Relaxed structures: Pt2Au2Cu3

In Pt2Au2Cu3, one Au atom in 8 was replaced by Zn or In. All runs used one cell of 28 atoms, in which the atoms and the lattice relaxed.

Pt2Au2Cu3 (P-1), relaxed in HSE06:
{"group": "P-1", "cell": {"a": 2.791, "b": 6.073, "c": 6.744, "alpha": 67.42, "beta": 89.96, "gamma": 76.79}, "sites": [["Au", "2i", 0.29, 0.42, 0.8608], ["Cu", "1a", 0, 0, 0], ["Cu", "2i", 0.4309, 0.1387, 0.2924], ["Pt", "2i", 0.1338, 0.731, 0.4251]]}

Zn substituting for Au in Pt2Au2Cu3 (P-1), 1 in 8, relaxed in r2SCAN:
28
Lattice="-5.8584 4.1758 -0.0241 -2.6104 -2.7879 6.1323 3.2442 4.1663 6.1451" pbc="T T T"
Au -3.787 2.792 0.839
Cu -1.574 1.383 1.777
Pt -5.412 4.18 2.657
Pt -3.06 0.006 3.518
Pt -3.074 2.796 3.541
Pt -3.057 5.544 3.529
Cu -6.906 2.797 4.345
Cu -1.047 1.392 4.357
Cu -1.03 4.159 4.359
Zn -4.693 4.172 5.171
Au -4.702 1.435 5.279
Au 1.179 2.731 5.289
Cu -2.603 -2.778 6.134
Cu -2.617 0.005 6.131
Cu -2.637 2.814 6.142
Cu -2.642 5.5 6.138
Au -0.484 1.354 6.947
Au -6.351 2.805 6.946
Au -0.521 4.155 6.983
Cu -4.192 1.379 7.908
Cu 1.676 2.79 7.921
Cu -4.181 4.159 7.853
Pt -2.169 -0.008 8.74
Pt -2.172 2.768 8.744
Pt -2.189 5.559 8.746
Pt 0.199 1.373 9.648
Cu -3.649 4.162 10.485
Au -1.448 2.77 11.425

Zn substituting for Au in Pt2Au2Cu3 (P-1), 1 in 8, relaxed in PBEsol:
28
Lattice="-5.8026 4.1458 -0.0442 -2.563 -2.7659 6.1051 3.2354 4.1378 6.1412" pbc="T T T"
Au -3.742 2.77 0.832
Cu -1.547 1.375 1.751
Pt -5.348 4.15 2.637
Pt -3.019 0.007 3.485
Pt -3.032 2.776 3.507
Pt -3.016 5.507 3.496
Cu -6.829 2.779 4.325
Cu -1.025 1.382 4.359
Cu -1.011 4.131 4.359
Au -4.642 1.424 5.238
Zn -4.633 4.143 5.151
Au 1.182 2.716 5.27
Cu -2.557 -2.758 6.107
Cu -2.57 0.007 6.104
Cu -2.585 2.788 6.112
Cu -2.59 5.472 6.108
Au -0.454 1.348 6.937
Au -6.266 2.784 6.912
Au -0.491 4.127 6.969
Cu -4.11 4.13 7.808
Cu -4.116 1.371 7.853
Cu 1.695 2.773 7.888
Pt -2.114 -0.007 8.719
Pt -2.119 2.75 8.723
Pt -2.136 5.521 8.725
Pt 0.233 1.368 9.612
Cu -3.582 4.134 10.463
Au -1.395 2.754 11.381

Zn substituting for Au in Pt2Au2Cu3 (P-1), 1 in 8, relaxed in HSE06:
28
Lattice="-5.8939 4.178 -0.0347 -2.6183 -2.7936 6.1702 3.272 4.1646 6.1861" pbc="T T T"
Au -3.787 2.794 0.85
Cu -1.578 1.384 1.792
Pt -5.424 4.181 2.65
Pt -3.097 0.003 3.538
Pt -3.099 5.546 3.549
Pt -3.111 2.793 3.564
Cu -1.055 1.39 4.377
Cu -6.949 2.791 4.352
Cu -1.039 4.164 4.375
Zn -4.732 4.17 5.174
Au -4.739 1.427 5.298
Au 1.172 2.735 5.314
Cu -8.504 1.39 6.132
Cu -2.624 0 6.166
Cu -2.633 2.794 6.174
Cu -2.64 5.522 6.169
Au -0.461 1.349 7.003
Au -6.369 2.799 6.991
Au -0.504 4.154 7.031
Cu -4.189 4.156 7.924
Cu -4.2 1.376 7.961
Cu 1.699 2.78 7.979
Pt -2.148 -0.014 8.79
Pt -2.147 2.764 8.791
Pt -2.162 5.558 8.792
Pt 0.185 1.367 9.714
Cu -3.663 4.157 10.539
Au -1.456 2.765 11.486

In substituting for Au in Pt2Au2Cu3 (P-1), 1 in 8, relaxed in r2SCAN:
28
Lattice="-5.8846 4.2079 -0.0364 -2.6065 -2.8057 6.1566 3.2695 4.1954 6.1833" pbc="T T T"
Au -3.788 2.816 0.844
Cu -1.585 1.392 1.759
Pt -5.478 4.206 2.601
Pt -3.053 -0.009 3.517
Pt -3.043 2.796 3.523
Pt -3.031 5.616 3.528
Cu -6.952 2.771 4.342
Cu -1.063 1.411 4.371
Cu -1.034 4.203 4.384
In -4.701 4.202 5.196
Au -4.689 1.398 5.298
Au 1.177 2.799 5.316
Cu -2.603 -0.017 6.15
Cu -2.596 2.79 6.178
Cu -2.601 5.62 6.176
Au -0.504 1.379 7.013
Au -6.385 2.807 6.992
Au -0.522 4.197 7.024
Cu -4.184 1.403 7.937
Cu -4.169 4.211 7.926
Cu 1.687 2.782 7.955
Pt -2.185 -0.007 8.784
Pt -2.172 2.798 8.8
Pt -2.169 5.605 8.796
Pt 0.207 1.384 9.693
Cu -3.639 4.216 10.541
Au -1.431 2.793 11.477
Cu -5.209 5.6 12.281

In substituting for Au in Pt2Au2Cu3 (P-1), 1 in 8, relaxed in PBEsol:
28
Lattice="-5.8148 4.1774 -0.0577 -2.5512 -2.7826 6.1356 3.2574 4.1711 6.1911" pbc="T T T"
Au -3.735 2.795 0.835
Cu -1.55 1.383 1.731
Pt -5.398 4.177 2.591
Pt -3.001 -0.007 3.486
Pt -2.992 2.777 3.488
Pt -2.983 5.579 3.495
Cu -6.855 2.755 4.33
Cu -1.037 1.402 4.386
Cu -1.012 4.177 4.396
In -4.623 4.175 5.18
Au -4.617 1.39 5.259
Au 1.182 2.784 5.307
Cu -2.549 -0.011 6.133
Cu -2.537 2.77 6.157
Cu -2.541 5.588 6.155
Au -0.467 1.375 7.016
Au -6.283 2.789 6.965
Au -0.484 4.172 7.023
Cu -4.095 1.397 7.885
Cu 1.708 2.772 7.933
Cu -4.082 4.187 7.886
Pt -2.122 -0.002 8.78
Pt -2.111 2.784 8.793
Pt -2.106 5.572 8.788
Pt 0.247 1.384 9.672
Cu -3.559 4.19 10.533
Au -1.37 2.782 11.447
Cu -5.101 5.567 12.253

In substituting for Au in Pt2Au2Cu3 (P-1), 1 in 8, relaxed in HSE06:
28
Lattice="-5.9231 4.2086 -0.0415 -2.6177 -2.8052 6.1965 3.2904 4.1883 6.2233" pbc="T T T"
Au -3.797 2.815 0.856
Cu -1.588 1.393 1.779
Pt -5.484 4.21 2.609
Pt -3.097 -0.009 3.543
Pt -3.09 2.791 3.552
Pt -3.084 5.61 3.552
Cu -1.074 1.409 4.388
Cu -6.999 2.775 4.351
Cu -1.047 4.203 4.4
In -4.744 4.199 5.212
Au -4.736 1.395 5.321
Au 1.168 2.797 5.342
Cu -2.616 -0.016 6.19
Cu -2.606 2.78 6.214
Cu -2.613 5.62 6.21
Au -6.407 2.806 7.039
Au -0.484 1.374 7.067
Au -0.509 4.192 7.076
Cu -4.201 1.399 7.996
Cu 1.706 2.78 8.016
Cu -4.189 4.204 7.993
Pt -2.166 -0.007 8.836
Pt -2.153 2.793 8.848
Pt -2.158 5.6 8.843
Pt 0.188 1.379 9.762
Cu -3.664 4.205 10.596
Au -1.45 2.788 11.541
Cu -5.238 5.594 12.355
